Ti3Cu6Al (Amm2)

The starting structure is that of Ti2Cu3 (I4/mmm), with 1/4 of the Ti replaced by Al in one ordered arrangement.

Method
PBEsol: plane-wave DFT (VASP), gave the structure
PET-OMat-S: machine-learned potential, relaxed for itself

Computing times, on virtual CPUs of a shared AMD EPYC server
Method | k-points | One run
PBEsol (VASP) | 8×8×8 | 5.3 min on 16 CPUs
PET-OMat-S | n/a | under 1 s on 1 CPU
One run is the wall time to compute the 10-atom cell from scratch, at fixed geometry with those k-points, plus any analysis of its bands, orbitals and charges, which differs between methods.

The density of states is a broadened average over interpolated bands, and can be 20% or more from the value at the Fermi level itself. Bulk Ti3Cu6Al was computed with parallel spins. At its relaxed geometry under PBEsol, one antiparallel start ends within 15 meV per magnetic atom, so the true order is left open.

Structure
data_Ti3Cu6Al
_symmetry_space_group_name_H-M 'Amm2'
_symmetry_Int_Tables_number 38
_cell_length_a 4.242
_cell_length_b 4.246
_cell_length_c 14.589
_cell_angle_alpha 90
_cell_angle_beta 90
_cell_angle_gamma 90
loop_
_atom_site_label
_atom_site_fract_x
_atom_site_fract_y
_atom_site_fract_z
Al1 0 0 0.3958
Ti1 0 0 0.6009
Ti2 0.5 0 0.8955
Ti3 0.5 0 0.109
Cu1 0 0 0.2108
Cu2 0 0 0.7965
Cu3 0 0 0.9923
Cu4 0.5 0 0.707
Cu5 0.5 0 0.2981
Cu6 0.5 0 0.4941

Properties
Property | Method and value
Formation energy (eV/atom) | PBEsol gives −0.154, PET-OMat-S gives −0.146
Bulk modulus (GPa) | PET-OMat-S gives 130
Density of states within 0.4 eV of E_F (states/eV per atom) | PBEsol gives 0.66

Stability
At 0 K, PET-OMat-S finds no imaginary vibration in a supercell of 20 atoms.